Crystal record: PdFe6 (C2/m)

This crystal was derived from PdNi6 (C2/m; itself made from Ni by substitution) by replacing Ni by Fe.

How was it computed?
Structure relaxed by r2SCAN in the program VASP. Relaxed separately: PBEsol (Quantum ESPRESSO) and the machine-learned potential PET-OMat-S.

Computing times, on virtual CPUs of a shared Intel Xeon server
Method | k-points | One run
r2SCAN (VASP) | 14×14×5 | not given
PBEsol (Quantum ESPRESSO) | 14×14×5 | 6.2 min on 16 CPUs
PET-OMat-S | n/a | under 1 s on 1 CPU
PBEsol+DMFT (w2dynamics) | 12×12×6 | not given
One run is the wall time to compute the 7-atom cell from scratch, at fixed geometry with those k-points, plus any analysis of its bands, orbitals and charges, which differs between methods. DMFT's k-points and times are for primitive cells, which can have fewer atoms, and one run covers its bands and all the iterations of its loop.

The cell's proportions changed by 40% as it relaxed. The density of states is a broadened average over interpolated bands, and can be 20% or more from the value at the Fermi level itself. The spins were started parallel, and another order may lie lower.

Where are the atoms?
The crystal is monoclinic (C2/m). Its primitive cell in extended XYZ format, in Å:
7
Lattice="4.6009 -1.4524 0.5437 4.6009 1.4524 0.5437 0.161 0 6.4812" pbc="T T T"
Fe 5.31 0 2.563
Fe 1.43 0 3.874
Fe 6.781 0 6.305
Fe 2.582 0 1.264
Fe 7.933 0 3.695
Fe 4.053 0 5.005
Pd 0 0 0

What does the calculation predict?
Property | r2SCAN | PBEsol | PET-OMat-S
Formation energy (eV/atom) | −0.040 | 0.034 | 0.028
Spin moment per atom (μB) | 2.45 | 2.28 | n/a
Volume per atom (Å³) | 12.34 | 11.82 | 12.28
Bulk modulus (GPa) | n/a | n/a | 156
Density of states at E_F (states/eV per atom) | 0.55 | 0.78 | n/a

It has no band gap in r2SCAN, and the states at the Fermi level are mainly Fe d. Dynamical mean-field theory (PBEsol+DMFT in w2dynamics; U = 6.6 eV and J = 0.82 eV on Fe d; U = 5.1 eV and J = 0.7 eV on Pd d) describes the paramagnet at 600 K. Such results depend on U and J. The paramagnet is a bad metal, in which d electrons of Fe scatter too strongly to form quasiparticles, so it has no mass enhancement. It has unscreened d moments of up to 2.3 μB.

What is known of its stability?
At 0 K, PET-OMat-S finds no imaginary vibration in a supercell of 56 atoms.